Relaxed structures from a DFT study of InGaZnO4 (R3m) with Se on 2.78% of the O sites (1.4×10²¹ cm⁻³); crystal with Ga and Zn in separate layers, periodic array of neutral dopants, site beside 1 Ga and 3 Zn, at the undoped r2SCAN lattice

They can include metastable forms, forms that only their symmetry keeps from distorting, and reference structures, such as a clean host or a free molecule. Many lattices were held, and may come from another functional.

A doped cell (9 Ga, 9 In, 35 O, 1 Se and 9 Zn atoms), relaxed in r2SCAN on the undoped crystal's lattice:
63
Lattice="-4.966 8.6013 0 9.932 0 0 4.966 -0.9557 -8.5883" pbc="T T T"
Zn 9.932 1.902 -8.574
O 4.966 0.973 -8.068
O 8.258 0.953 -8.051
O 11.606 0.953 -8.051
Zn 4.966 4.794 -8.085
O 9.932 3.851 -8.048
O 1.663 6.671 -8.047
O 8.269 6.671 -8.047
O 3.227 3.783 -7.938
O 6.705 3.783 -7.938
O 4.966 6.778 -7.93
O 9.932 1.897 -6.153
Ga 4.966 0.964 -6.107
Ga 8.276 0.952 -6.071
Ga 11.588 0.952 -6.071
O 3.31 1.879 -6.061
O 6.622 1.879 -6.061
Ga 9.932 3.811 -6.102
O 4.966 4.782 -6.071
Ga 1.663 6.699 -6.095
Ga 8.269 6.699 -6.095
O 0 7.66 -6.097
O 3.298 7.664 -6.072
O 6.634 7.664 -6.072
Ga 3.275 3.779 -6.026
Ga 6.657 3.779 -6.026
O 1.647 4.784 -5.986
O 8.285 4.784 -5.986
Ga 4.966 6.757 -5.993
O 0 3.749 -4.167
O -1.682 6.728 -4.16
O 1.682 6.728 -4.16
O 1.64 0.962 -4.117
O 4.966 1.017 -4.137
O 8.292 0.962 -4.117
O 3.384 3.785 -4.12
O 6.548 3.785 -4.12
O 4.966 6.69 -4.092
In 1.734 4.73 -3.237
In 8.198 4.73 -3.237
In 0 7.752 -3.192
In 3.307 1.9 -3.015
In 6.625 1.9 -3.015
In 9.932 1.905 -3.019
In 4.966 4.779 -2.979
In 3.306 7.657 -3.033
In 6.626 7.657 -3.033
O 3.301 0.024 -1.992
O 6.631 0.024 -1.992
O 9.932 -0.008 -1.97
O 1.679 2.856 -2.012
O 4.966 2.862 -1.957
O 8.253 2.856 -2.012
O 3.325 5.731 -2.012
O 6.607 5.731 -2.012
Se 0 5.719 -1.723
Zn 1.664 2.879 -0.055
Zn 8.268 2.879 -0.055
Zn 3.297 5.727 -0.06
Zn 6.635 5.727 -0.06
Zn 3.324 0.003 -0.028
Zn 6.608 0.003 -0.028
Zn 9.932 -0.001 -0.01

A doped cell (9 Ga, 9 In, 35 O, 1 Se and 9 Zn atoms), relaxed in r2SCAN on the undoped crystal's lattice:
63
Lattice="-4.966 8.6013 0 9.932 0 0 4.966 -0.9557 -8.5883" pbc="T T T"
Zn 3.314 1.898 -8.58
Se 8.282 6.709 -8.292
O 3.313 3.837 -8.06
O 5.02 1.002 -8.023
O 8.279 0.96 -8.034
O 11.539 1.002 -8.023
O 6.593 3.772 -8.02
O 9.965 3.77 -8.02
O 1.719 6.695 -8.017
O 4.911 6.695 -8.016
O 3.313 1.904 -6.168
Ga 4.974 0.96 -6.058
Ga 11.585 0.96 -6.059
Ga 3.313 3.82 -6.096
Ga 6.631 3.821 -6.053
Ga 9.928 3.821 -6.054
O 1.648 4.784 -6.092
O 4.978 4.785 -6.09
O 3.314 7.66 -6.063
Ga 8.279 0.955 -6.049
O 6.636 1.913 -6.031
O 9.922 1.913 -6.03
O 8.279 4.744 -6.01
Ga 1.668 6.699 -6.047
Ga 4.96 6.699 -6.047
O 6.595 7.66 -5.953
Ga 8.28 6.682 -5.937
O 0.033 7.66 -5.948
O 3.312 3.793 -4.161
O 8.278 0.942 -4.098
O 1.696 0.998 -4.126
O 4.93 0.999 -4.125
O -0.008 3.842 -4.097
O 6.633 3.842 -4.096
O -1.653 6.655 -4.053
O 1.689 6.68 -4.098
O 4.939 6.681 -4.098
In 6.619 1.932 -3.1
In 9.938 1.931 -3.102
In 1.653 4.767 -3.091
In 4.972 4.767 -3.091
In 0.001 7.651 -3.104
In 6.626 7.651 -3.103
In 3.313 1.922 -3.034
In 8.279 4.767 -2.954
In 3.313 7.643 -2.999
O 6.551 0.047 -2.079
O 10.009 0.047 -2.08
O 3.313 5.642 -2.061
O 3.313 -0.001 -1.996
O 8.279 2.842 -1.966
O 1.657 2.873 -1.991
O 4.967 2.874 -1.991
O 0.023 5.75 -1.977
O 6.602 5.75 -1.977
Zn 0.323 0.181 -0.16
Zn 6.308 0.178 -0.158
Zn 3.313 5.39 -0.137
Zn 3.315 0.014 -0.039
Zn 1.676 2.869 -0.039
Zn 4.951 2.867 -0.04
Zn 0.015 5.746 -0.014
Zn 6.612 5.745 -0.014
